Relaxed structures: Ga7Te10

In Ga7Te10, every Ga atom was replaced by Al or In. Each began in the structure of Ga7Te10, and the atoms and the lattice relaxed within its symmetry.

Al7Te10 (R32), relaxed in PBE (VASP):
{"group": "R32", "cell": {"a": 14.82, "c": 18.215}, "sites": [["Al", "6c", 0, 0, 0.4281], ["Al", "18f", 0.0092, 0.4128, 0.2494], ["Al", "18f", 0.0739, 0.1923, 0.7717], ["Te", "6c", 0, 0, 0.1694], ["Te", "9d", 0, 0.1812, 0], ["Te", "9e", 0, 0.5788, 0.5], ["Te", "18f", 0.0314, 0.4693, 0.8912], ["Te", "18f", 0.0619, 0.8721, 0.6304]]}

In7Te10 (R32), relaxed in PBE (VASP):
{"group": "R32", "cell": {"a": 15.443, "c": 19.362}, "sites": [["In", "6c", 0, 0, 0.4266], ["In", "18f", 0.0055, 0.4194, 0.2498], ["In", "18f", 0.0788, 0.1933, 0.7722], ["Te", "6c", 0, 0, 0.1632], ["Te", "9d", 0, 0.1709, 0], ["Te", "9e", 0, 0.5908, 0.5], ["Te", "18f", 0.0296, 0.467, 0.895], ["Te", "18f", 0.05, 0.8588, 0.6317]]}

Al7Te10 (R32), held on the lattice of Ga7Te10, relaxed in PBE (VASP):
{"group": "R32", "cell": {"a": 14.737, "c": 18.189}, "sites": [["Al", "6c", 0, 0, 0.4282], ["Al", "18f", 0.0081, 0.4131, 0.2493], ["Al", "18f", 0.075, 0.1927, 0.7712], ["Te", "6c", 0, 0, 0.1693], ["Te", "9d", 0, 0.1792, 0], ["Te", "9e", 0, 0.5808, 0.5], ["Te", "18f", 0.0314, 0.4692, 0.8918], ["Te", "18f", 0.0604, 0.87, 0.6301]]}
